Relaxed structures: Sr3VMnO8

Biaxial strain was applied to Sr3VMnO8 in the (0001) plane. Positive strain is tensile. The atoms and the rest of the lattice relaxed, so that the only stress is the imposed one.

Sr3VMnO8 (R3m), +1% biaxial strain in the (0001) plane, spin-polarized, relaxed in PBEsol (VASP):
{"group": "R3m", "cell": {"a": 5.591, "c": 19.982}, "sites": [["Mn", "3a", 0, 0, 0.4064], ["O", "3a", 0, 0, 0.3227], ["O", "3a", 0, 0, 0.678], ["O", "9b", 0.1673, 0.3345, 0.5648], ["O", "9b", 0.168, 0.3361, 0.1017], ["Sr", "3a", 0, 0, 0.2027], ["Sr", "3a", 0, 0, 0.7974], ["Sr", "3a", 0, 0, 0.9998], ["V", "3a", 0, 0, 0.5934]]}

Sr3VMnO8 (R3m), +2% biaxial strain in the (0001) plane, spin-polarized, relaxed in PBEsol (VASP):
{"group": "R3m", "cell": {"a": 5.646, "c": 19.855}, "sites": [["Mn", "3a", 0, 0, 0.4066], ["O", "3a", 0, 0, 0.3225], ["O", "3a", 0, 0, 0.6783], ["O", "9b", 0.0006, 0.5003, 0.2317], ["O", "9b", 0.1689, 0.3379, 0.1014], ["Sr", "3a", 0, 0, 0.2021], ["Sr", "3a", 0, 0, 0.7982], ["Sr", "3a", 0, 0, 0.9997], ["V", "3a", 0, 0, 0.5933]]}

Sr3VMnO8 (R3m), +3% biaxial strain in the (0001) plane, spin-polarized, relaxed in PBEsol (VASP):
{"group": "R3m", "cell": {"a": 5.701, "c": 19.731}, "sites": [["Mn", "3a", 0, 0, 0.5933], ["O", "3a", 0, 0, 0.3214], ["O", "3a", 0, 0, 0.6779], ["O", "9b", 0.0064, 0.5032, 0.2321], ["O", "9b", 0.1678, 0.3357, 0.1014], ["Sr", "3a", 0, 0, 0.0004], ["Sr", "3a", 0, 0, 0.2011], ["Sr", "3a", 0, 0, 0.7986], ["V", "3a", 0, 0, 0.4068]]}

Sr3VMnO8 (R3m), +3% biaxial strain in the (0001) plane, other dimensions held, spin-polarized, relaxed in PBEsol (VASP):
{"group": "R3m", "cell": {"a": 5.701, "c": 20.113}, "sites": [["Mn", "3a", 0, 0, 0.5937], ["O", "3a", 0, 0, 0.3223], ["O", "3a", 0, 0, 0.6769], ["O", "9b", 0.0068, 0.5034, 0.2323], ["O", "9b", 0.168, 0.3361, 0.1012], ["Sr", "3a", 0, 0, 0.0003], ["Sr", "3a", 0, 0, 0.2023], ["Sr", "3a", 0, 0, 0.7974], ["V", "3a", 0, 0, 0.4065]]}
